Computed properties of In2ScAlN4 (I-4)

In2ScAlN4 was built from In2GaAlN4 (I-4; itself made from InAlN2 by substitution) by replacing Ga by Sc.

VASP relaxed the cell in r2SCAN, with PBE PAW potentials (N, Al, Sc_sv, In_d), a 520 eV cutoff, Gaussian smearing of 0.02 eV. That geometry also served for the hybrid HSE06 (VASP). A copy was also relaxed with PBEsol (VASP) and the machine-learned potential MACE-MPA-0.

Computing times, on virtual CPUs of a shared Intel Xeon server
Method | k-points | One run
r2SCAN (VASP) | 8×8×8 | 4.2 min on 2 CPUs
PBEsol (VASP) | 8×8×8 | 4.1 min on 1 CPU
LAK (VASP) | 8×8×8 | 15 min on 1 CPU
HSE06 (VASP) | 4×4×4 | 10 min on 12 CPUs
MACE-MPA-0 | n/a | under 1 s on 1 CPU
One run is the wall time to compute the 8-atom cell from scratch, at fixed geometry with those k-points, plus any analysis of its bands, orbitals and charges, which differs between methods.

data_In2ScAlN4
_symmetry_space_group_name_H-M 'I-4'
_symmetry_Int_Tables_number 82
_cell_length_a 4.802
_cell_length_b 4.802
_cell_length_c 9.621
_cell_angle_alpha 90
_cell_angle_beta 90
_cell_angle_gamma 90
loop_
_atom_site_label
_atom_site_fract_x
_atom_site_fract_y
_atom_site_fract_z
N1 0.2807 0.2684 0.3825
Al1 0 0 0
Sc1 0.5 0 0.25
In1 0 0.5 0.25
In2 0 0 0.5

Sc has 4 N at 2.10 Å; Al has 4 N at 1.90 Å; In has 4 N at 2.16 to 2.18 Å.

Band gap (eV): r2SCAN gives 2.07, HSE06 gives 2.78, PBEsol gives 1.67
Formation energy (eV/atom): r2SCAN gives −0.915, PBEsol gives −0.789, MACE-MPA-0 gives −0.719
Volume per atom (Å³): r2SCAN gives 13.87, PBEsol gives 13.75, MACE-MPA-0 gives 14.20
Bulk modulus (GPa): MACE-MPA-0 gives 126
Harmonic-mean electron mass (m_e): r2SCAN gives 0.324, PBEsol gives 0.317
Harmonic-mean hole mass (m_e): PBEsol gives 3.52

In r2SCAN the gap is indirect; the valence edge is mainly N p; the conduction edge is mainly N s, In s and N p.

At 0 K, MACE-MPA-0 finds no imaginary vibration in a supercell of 64 atoms.